Computed properties of Cr5Co3 (Cmmm)

Cr5Co3 was built from Mn5Fe3 (Cmmm) by replacing Mn by Cr, then replacing Fe by Co.

We optimised the atoms and lattice with plane-wave PBEsol in our DFT code, keeping the symmetry. For comparison we relaxed it with the machine-learned potential MACE-MPA-0.

Computing times, on virtual CPUs of a shared AMD EPYC server
Method | k-points | One run
PBEsol (our DFT code) | 8×8×9 | 96 s on 1 CPU
mTASK (VASP) | 8×8×9 | not given
MACE-MPA-0 | n/a | under 1 s on 1 CPU
PBEsol+DMFT (w2dynamics) | 10×8×8 | not given
One run is the wall time to compute the 8-atom cell from scratch, at fixed geometry with those k-points, plus any analysis of its bands, orbitals and charges, which differs between methods. DMFT's k-points and times are for primitive cells, which can have fewer atoms, and one run covers its bands and all the iterations of its loop.

The density of states is a broadened average over interpolated bands, and can be 20% or more from the value at the Fermi level itself. The spins were started parallel, and another order may lie lower.

data_Cr5Co3
_symmetry_space_group_name_H-M 'Cmmm'
_symmetry_Int_Tables_number 65
_cell_length_a 5.85
_cell_length_b 7.688
_cell_length_c 3.825
_cell_angle_alpha 90
_cell_angle_beta 90
_cell_angle_gamma 90
loop_
_atom_site_label
_atom_site_fract_x
_atom_site_fract_y
_atom_site_fract_z
Cr1 0 0 0
Cr2 0.25 0.25 0
Cr3 0 0.2807 0.5
Co1 0 0.5 0
Co2 0.2173 0 0.5

Property | Method and value
Formation energy (eV/atom) | PBEsol gives 0.084, MACE-MPA-0 gives 0.121
Spin moment per atom (μB) | PBEsol gives 0.18
Volume per atom (Å³) | PBEsol gives 10.75, MACE-MPA-0 gives 11.09
Bulk modulus (GPa) | PBEsol gives 264, MACE-MPA-0 gives 185
Density of states at E_F (states/eV per atom) | PBEsol gives 1.04
Shear modulus (GPa) | PBEsol gives 116, MACE-MPA-0 gives 76
Debye temperature from elasticity (K) | PBEsol gives 558, MACE-MPA-0 gives 455

It has no band gap in PBEsol, and the states at the Fermi level are mainly Cr d and Co d. r2SCAN in our DFT code has no result, as its electronic state failed the program's own checks. Dynamical mean-field theory (PBEsol+DMFT in w2dynamics; U = 7.3 eV and J = 0.88 eV on Co d; U = 4.5 eV and J = 0.7 eV on Cr d) describes the paramagnet at 600 K. Such results depend on U and J. The paramagnet is a Fermi liquid. It has a mass enhancement of 1.5 and no large unscreened d moment.

At 0 K, PBEsol finds no imaginary vibration at the zone centre, though MACE-MPA-0 finds it unstable, with imaginary vibration in a supercell of 64 atoms (down to 59i cm⁻¹). In PBEsol it is unstable against its elements.